Trigonal Ca4Mg3 from first principles

The starting structure is a calculated one from the Alexandria database (agm003290228).

Our DFT code relaxed the cell in r2SCAN, with our DFT code's soft PAW datasets, plane waves to 500 eV, Gaussian smearing of 0.1 eV. That geometry also served for the hybrid HSE06 (our DFT code). A copy was also relaxed with PBEsol (our DFT code) and the machine-learned potential PET-MAD-S 1.6.

Computing times, on virtual CPUs of a shared AMD EPYC server
Method | k-points | One run
r2SCAN (our DFT code) | 5×5×5 | 90 s on 1 CPU
r2SCAN (VASP) | 5×5×5 | not given
PBEsol (our DFT code) | 5×5×5 | 45 s on 1 CPU
r2SCAN (our DFT code, second run) | 5×5×5 | 69 s on 1 CPU
HSE06 (our DFT code) | 5×5×5 | 51 s on 12 CPUs
HSEsol (our DFT code) | 5×5×5 | 48 s on 12 CPUs
PET-MAD-S 1.6 | n/a | under 1 s on 1 CPU
One run is the wall time to compute the 14-atom cell from scratch, at fixed geometry with those k-points, plus any analysis of its bands, orbitals and charges, which differs between methods.

HSE06 tends to make a metal's bands too wide and its moments too large, so a GGA is often nearer to measurement. The density of states is a broadened average over interpolated bands, and can be 20% or more from the value at the Fermi level itself.

The crystal is trigonal, R-3 (No. 148, hexagonal axes), with a = 15.090 Å, c = 7.006 Å. Its sites are Mg 18f (0.2326, 0.0485, 0.323); Ca 3a (0, 0, 0), 3b (0, 0, 1/2), 18f (0.1982, 0.2489, 0.173).

Property | r2SCAN | HSE06 | PBEsol | PET-MAD-S 1.6
Formation energy (eV/atom) | −0.051 | n/a | −0.060 | −0.047
Volume per atom (Å³) | 32.90 | n/a | 31.65 | 33.31
Bulk modulus (GPa) | n/a | n/a | 24 | 23
Density of states within 0.4 eV of E_F (states/eV per atom) | 0.82 | 0.71 | 0.90 | n/a
Shear modulus (GPa) | n/a | n/a | 10 | 11
Debye temperature from elasticity (K) | n/a | n/a | 257 | 267
Highest phonon at Γ (cm⁻¹) | n/a | n/a | 206 | 201

It has no band gap in r2SCAN. It has none in HSE06 or HSEsol either.

At 0 K, PBEsol finds no imaginary vibration at the zone centre.